Relaxed structures: BaSrZnAs2

Films of BaSrZnAs2 with (11-20) faces were cut to different thicknesses. Each has the bulk's composition, and bare surfaces. Indices refer to the conventional cell of the ordered crystal (P3m1). The in-plane lattice was held at the bulk's, and all atoms relaxed.

The (11-20) surface of BaSrZnAs2 (P3m1), 4.4 Å film, relaxed in PBEsol (GPAW):
10
Lattice="8.5714 0 0 0 7.5777 0 0 0 15.1875" pbc="T T F"
Sr 2.121 1.015 6.117
As 3.579 3.648 6.432
Zn 1.132 4.218 6.464
As 0.014 6.423 7.002
Ba 6.011 1.114 7.076
Ba 6.011 4.903 8.111
As 0.014 2.634 8.185
Zn 1.132 0.43 8.724
As 3.579 7.437 8.755
Sr 2.121 4.804 9.07

The (11-20) surface of BaSrZnAs2 (P3m1), 6.6 Å film, relaxed in PBEsol (GPAW):
15
Lattice="8.5714 0 0 0 7.5777 0 0 0 17.375" pbc="T T F"
Zn 1.881 5.023 5.743
As 3.671 3.632 6.235
Ba 6.139 1.139 6.444
As 8.515 6.282 6.409
Sr 2.024 1.089 6.703
As 4.155 0.009 8.687
As 8.26 2.121 8.687
Sr 1.746 4.563 8.687
Ba 5.736 4.791 8.687
Zn 8.502 7.231 8.687
Sr 2.024 1.089 10.672
Ba 6.139 1.139 10.931
As 8.515 6.282 10.966
As 3.671 3.632 11.14
Zn 1.881 5.023 11.632

The (11-20) surface of BaSrZnAs2 (P3m1), 8.7 Å film, relaxed in PBEsol (GPAW):
20
Lattice="8.5714 0 0 0 7.5777 0 0 0 19.5625" pbc="T T F"
Zn 1.784 4.999 5.913
As 3.676 3.686 6.208
Ba 6.094 1.208 6.478
As 8.507 6.413 6.469
Sr 2.032 1.185 6.725
Ba 6.022 4.805 8.398
As 4.172 7.479 8.529
As 8.374 2.203 8.716
Zn 8.454 7.286 8.776
Sr 2.315 4.939 8.905
Sr 2.315 1.15 10.657
Zn 8.454 3.497 10.787
As 8.374 5.991 10.847
As 4.172 3.691 11.034
Ba 6.022 1.016 11.165
Sr 2.032 4.974 12.838
As 8.507 2.624 13.094
Ba 6.094 4.997 13.084
As 3.676 7.475 13.355
Zn 1.784 1.211 13.649
